Relaxed structures: Cu6SnGe

A uniaxial stress strained Cu6SnGe along [001]. Positive strain is tensile. Indices refer to the conventional cell of the ordered crystal (Pmm2). The atoms and the rest of the lattice relaxed, so that the only stress is the imposed one.

Cu6SnGe (Pmm2), +1% uniaxial strain along [001], relaxed in PBE (GPAW):
{"group": "Pmm2", "cell": {"a": 4.273, "b": 5.509, "c": 4.716}, "sites": [["Cu", "1b", 0, 0.5, 0.6686], ["Cu", "1c", 0.5, 0, 0.3045], ["Cu", "2g", 0, 0.2627, 0.1654], ["Cu", "2h", 0.5, 0.2635, 0.8443], ["Ge", "1d", 0.5, 0.5, 0.3369], ["Sn", "1a", 0, 0, 0.6705]]}

Cu6SnGe (Pmm2), +2% uniaxial strain along [001], relaxed in PBE (GPAW):
{"group": "Pmm2", "cell": {"a": 4.263, "b": 5.482, "c": 4.763}, "sites": [["Cu", "1b", 0, 0.5, 0.6692], ["Cu", "1c", 0.5, 0, 0.3036], ["Cu", "2g", 0, 0.262, 0.1645], ["Cu", "2h", 0.5, 0.263, 0.846], ["Ge", "1d", 0.5, 0.5, 0.3381], ["Sn", "1a", 0, 0, 0.668]]}

Cu6SnGe (Pmm2), +3% uniaxial strain along [001], relaxed in PBE (GPAW):
{"group": "Pmm2", "cell": {"a": 4.252, "b": 5.457, "c": 4.809}, "sites": [["Cu", "1b", 0, 0.5, 0.6699], ["Cu", "1c", 0.5, 0, 0.3026], ["Cu", "2g", 0, 0.2614, 0.1638], ["Cu", "2h", 0.5, 0.2625, 0.8474], ["Ge", "1d", 0.5, 0.5, 0.339], ["Sn", "1a", 0, 0, 0.6659]]}

Cu6SnGe (Pmm2), +3% uniaxial strain along [001], other dimensions held, relaxed in PBE (GPAW):
{"group": "Pmm2", "cell": {"a": 4.284, "b": 5.539, "c": 4.809}, "sites": [["Cu", "1b", 0, 0.5, 0.6699], ["Cu", "1c", 0.5, 0, 0.3012], ["Cu", "2g", 0, 0.2625, 0.1645], ["Cu", "2h", 0.5, 0.2638, 0.8469], ["Ge", "1d", 0.5, 0.5, 0.3383], ["Sn", "1a", 0, 0, 0.6678]]}
